Crystal record: K5Fe2MnO6 (I-42d)

The starting structure is that of Rb5Fe3O6 (I-42d), with the Fe on one of its sites replaced by Mn, and Rb replaced by K.

VASP relaxed the atoms and the lattice in PBE+U, with PBE PAW potentials (O, K_sv, Mn_pv, Fe_pv), a 520 eV cutoff, Gaussian smearing of 0.05 eV, U = 3.9 eV on Mn d, U = 5.3 eV on Fe d and 4×4×4 k-points along the computed cell's own vectors. r2SCAN was run once at that geometry, with no U, from the same starting spins. The spins are collinear and spin–orbit coupling is left out, so no moment has an orbital part. An atom's moment is the part within a sphere round it, so the atoms' moments needn't add up to the cell's. In a test, such moments on V to Ni lay typically 0.2 to 0.4 μB from measured ordered moments. In a test, a search of spin orders like the one below ended with antiparallel spins for three in four known antiferromagnets, and with parallel ones for seven in eight ferromagnets.

Computing times, on virtual CPUs of a shared server
Method | k-points | Work | Runs | Total CPU time
PBE+U (VASP) | 4×4×4 | 1 cell of 28 atoms, relaxed | 6 | 18 h
r2SCAN (VASP) | 4×4×4 | 1 cell of 28 atoms, fixed geometry | 1 | 3 h
A total includes any relaxation, mostly from another method's geometry, and further runs for band edges, spin states, other properties or references, whose cells and meshes can differ.

In a metal, r2SCAN tends to overstate moments. The PBE+U formation energy is against the pure elements, each relaxed by the same method but with no U on Mn or Fe. It includes the fitted corrections of Wang et al. (2021) that the Materials Project uses: −0.687 eV for each O, −1.668 eV for each Mn and −2.256 eV for each Fe. In a test on known compounds, such values lay typically 0.05 eV per atom from measured enthalpies, and over 0.18 in one case of ten. It doesn't show whether the crystal is stable against other compounds.

The crystal is tetragonal (I-42d). Its 28-atom cell in POSCAR format:
K5Fe2MnO6
1.0
-4.299 4.299 7.1903
4.299 -4.299 7.1903
4.299 4.299 -7.1903
O K Mn Fe
12 10 2 4
Direct
0.1035 0.4916 0.2668
0.6465 0.4133 0.8881
0.2248 0.8367 0.7332
0.5252 0.7584 0.1119
0.1633 0.8965 0.3881
0.5867 0.4748 0.2332
0.5084 0.7752 0.6119
0.2416 0.3535 0.7668
0.875 0.1471 0.7721
0.375 0.1029 0.2279
0.8971 0.125 0.2721
0.8529 0.625 0.7279
0 0 0
0.75 0.25 0.5
0.2432 0.2432 0
0.5068 0.0068 0.5
0.7568 0.7568 0
0.9932 0.4932 0.5
0.875 0.848 0.473
0.375 0.402 0.527
0.598 0.125 0.973
0.152 0.625 0.027
0.5 0.5 0
0.25 0.75 0.5
0.875 0.3622 0.9872
0.375 0.8878 0.0128
0.1122 0.125 0.4872
0.6378 0.625 0.5128

Spin moments in μB, in the same order of atoms:
PBE+U: 0.02 0.02 0.02 0.02 0.02 0.02 0.02 0.02 0.04 0.04 0.04 0.04 0.00 0.00 0.00 0.00 0.00 0.00 0.00 0.00 0.00 0.00 4.31 4.31 3.56 3.56 3.56 3.56
r2SCAN: 0.12 0.12 0.12 0.12 0.12 0.12 0.12 0.12 0.16 0.16 0.16 0.16 0.00 0.00 0.00 0.00 0.00 0.00 0.00 0.00 0.00 0.00 4.15 4.15 3.33 3.33 3.33 3.33

Net spin moment of the 28-atom cell: PBE+U gives 24.00 μB, r2SCAN gives 24.00 μB
Formation energy: PBE+U gives −1.597 eV/atom
Volume: PBE+U gives 18.98 Å³ per atom

In PBE+U the state given has parallel spins, and no gap or one of under 0.1 eV. Its spins started with sizes of 5 μB on Mn and 5 μB on Fe. The crystal was first relaxed from a start with parallel spins, and two other patterns of signs were then tried at that geometry. The first state is the one given. The nearest other had antiparallel spins that don't cancel, with a net moment of 16.00 μB for this cell, and lay 12 meV per atom of Fe or Mn above it. An order that wasn't tried may lie lower. The relaxation kept the symmetry of the atoms and their starting spins. Any distortions of under 0.02 Å were then averaged out.